Relaxed structures: Hf5S6Se4

In Hf5S6Se4, one Hf atom in 15 (site 4 of 5) was replaced by Y, Zr or Bi. All runs used one cell of 45 atoms, in which the atoms and the lattice relaxed.

Hf5S6Se4 (P3m1), relaxed in PBE+D3(BJ) (GPAW):
{"group": "P3m1", "cell": {"a": 3.651, "c": 29.486}, "sites": [["Hf", "1a", 0, 0, 0.1998], ["Hf", "1a", 0, 0, 0.4022], ["Hf", "1a", 0, 0, 0.5956], ["Hf", "1a", 0, 0, 0.798], ["Hf", "1a", 0, 0, 0.9994], ["S", "1b", "1/3", "2/3", 0.1518], ["S", "1b", "1/3", "2/3", 0.3534], ["S", "1b", "1/3", "2/3", 0.5477], ["S", "1b", "1/3", "2/3", 0.7492], ["S", "1c", "2/3", "1/3", 0.4509], ["S", "1c", "2/3", "1/3", 0.8468], ["Se", "1b", "1/3", "2/3", 0.9446], ["Se", "1c", "2/3", "1/3", 0.0542], ["Se", "1c", "2/3", "1/3", 0.2554], ["Se", "1c", "2/3", "1/3", 0.6512]]}

Y substituting for Hf (site 4 of 5) in Hf5S6Se4 (P3m1), 1 in 15, relaxed in PBE+D3(BJ) (GPAW):
{"group": "P31m", "cell": {"a": 6.357, "c": 29.202}, "sites": [["Hf", "1a", 0, 0, 0.2024], ["Hf", "1a", 0, 0, 0.4058], ["Hf", "1a", 0, 0, 0.7987], ["Hf", "1a", 0, 0, 0.9997], ["Hf", "2b", "1/3", "2/3", 0.2024], ["Hf", "2b", "1/3", "2/3", 0.4058], ["Hf", "2b", "1/3", "2/3", 0.5986], ["Hf", "2b", "1/3", "2/3", 0.7986], ["Hf", "2b", "1/3", "2/3", 0.9997], ["S", "3c", 0, 0.3332, 0.4534], ["S", "3c", 0, 0.3333, 0.2512], ["S", "3c", 0, 0.3335, 0.847], ["S", "3c", 0, 0.352, 0.6493], ["S", "3c", 0, 0.6482, 0.5483], ["S", "3c", 0, 0.6667, 0.1533], ["Se", "3c", 0, 0.3333, 0.0549], ["Se", "3c", 0, 0.6666, 0.3497], ["Se", "3c", 0, 0.6667, 0.9447], ["Se", "3c", 0, 0.6668, 0.7431], ["Y", "1a", 0, 0, 0.5987]]}

Zr substituting for Hf (site 4 of 5) in Hf5S6Se4 (P3m1), 1 in 15, relaxed in PBE+D3(BJ) (GPAW):
{"group": "P31m", "cell": {"a": 6.326, "c": 29.46}, "sites": [["Hf", "1a", 0, 0, 0.1999], ["Hf", "1a", 0, 0, 0.5955], ["Hf", "1a", 0, 0, 0.798], ["Hf", "1a", 0, 0, 0.9994], ["Hf", "2b", "1/3", "2/3", 0.1999], ["Hf", "2b", "1/3", "2/3", 0.4021], ["Hf", "2b", "1/3", "2/3", 0.5955], ["Hf", "2b", "1/3", "2/3", 0.798], ["Hf", "2b", "1/3", "2/3", 0.9994], ["S", "3c", 0, "1/3", 0.8468], ["S", "3c", 0, 0.3352, 0.451], ["S", "3c", 0, 0.6647, 0.3531], ["S", "3c", 0, 0.6667, 0.152], ["S", "3c", 0, 0.6667, 0.7491], ["S", "3c", 0, 0.6667, 0.5476], ["Se", "3c", 0, 0.3333, 0.2555], ["Se", "3c", 0, 0.3333, 0.6511], ["Se", "3c", 0, "1/3", 0.0543], ["Se", "3c", 0, 0.6667, 0.9446], ["Zr", "1a", 0, 0, 0.4021]]}

Bi substituting for Hf (site 4 of 5) in Hf5S6Se4 (P3m1), 1 in 15, relaxed in PBE+D3(BJ) (GPAW):
{"group": "P31m", "cell": {"a": 6.355, "c": 29.482}, "sites": [["Bi", "1a", 0, 0, 0.402], ["Hf", "1a", 0, 0, 0.1991], ["Hf", "1a", 0, 0, 0.5959], ["Hf", "1a", 0, 0, 0.7982], ["Hf", "1a", 0, 0, 0.9995], ["Hf", "2b", "1/3", "2/3", 0.1995], ["Hf", "2b", "1/3", "2/3", 0.4018], ["Hf", "2b", "1/3", "2/3", 0.5959], ["Hf", "2b", "1/3", "2/3", 0.7982], ["Hf", "2b", "1/3", "2/3", 0.9995], ["S", "3c", 0, 0.3333, 0.8469], ["S", "3c", 0, 0.3579, 0.4529], ["S", "3c", 0, 0.6422, 0.3506], ["S", "3c", 0, 0.6662, 0.1514], ["S", "3c", 0, 0.6667, 0.7498], ["S", "3c", 0, 0.6668, 0.5486], ["Se", "3c", 0, 0.3327, 0.2545], ["Se", "3c", 0, 0.3333, 0.0541], ["Se", "3c", 0, 0.3334, 0.6516], ["Se", "3c", 0, 0.6667, 0.9448]]}
